Relaxed structures: TaNb3C3

Biaxial strain was applied to TaNb3C3 in the (0001) plane. Positive strain is tensile. Indices refer to the conventional cell of the ordered crystal (R3m). The atoms and the rest of the lattice relaxed, so that the only stress is the imposed one.

TaNb3C3 (R3m), +0.5% biaxial strain in the (0001) plane, relaxed in PBE:
{"group": "R3m", "cell": {"a": 3.155, "c": 30.657}, "sites": [["C", "3a", 0, 0, 0.0045], ["C", "3a", 0, 0, 0.497], ["C", "3a", 0, 0, 0.9156], ["Nb", "3a", 0, 0, 0.2056], ["Nb", "3a", 0, 0, 0.6263], ["Nb", "3a", 0, 0, 0.7909], ["Ta", "3a", 0, 0, 0.3752]]}

TaNb3C3 (R3m), +1% biaxial strain in the (0001) plane, relaxed in PBE:
{"group": "R3m", "cell": {"a": 3.171, "c": 30.559}, "sites": [["C", "3a", 0, 0, 0.0844], ["C", "3a", 0, 0, 0.503], ["C", "3a", 0, 0, 0.9954], ["Nb", "3a", 0, 0, 0.209], ["Nb", "3a", 0, 0, 0.3737], ["Nb", "3a", 0, 0, 0.7944], ["Ta", "3a", 0, 0, 0.6249]]}

TaNb3C3 (R3m), +1.5% biaxial strain in the (0001) plane, relaxed in PBE:
{"group": "R3m", "cell": {"a": 3.187, "c": 30.456}, "sites": [["C", "3a", 0, 0, 0.0844], ["C", "3a", 0, 0, 0.5031], ["C", "3a", 0, 0, 0.9954], ["Nb", "3a", 0, 0, 0.209], ["Nb", "3a", 0, 0, 0.3738], ["Nb", "3a", 0, 0, 0.7944], ["Ta", "3a", 0, 0, 0.6251]]}

TaNb3C3 (R3m), +1.5% biaxial strain in the (0001) plane, other dimensions held, relaxed in PBE:
{"group": "R3m", "cell": {"a": 3.187, "c": 30.754}, "sites": [["C", "3a", 0, 0, 0.0844], ["C", "3a", 0, 0, 0.503], ["C", "3a", 0, 0, 0.9955], ["Nb", "3a", 0, 0, 0.2088], ["Nb", "3a", 0, 0, 0.3738], ["Nb", "3a", 0, 0, 0.7944], ["Ta", "3a", 0, 0, 0.6252]]}
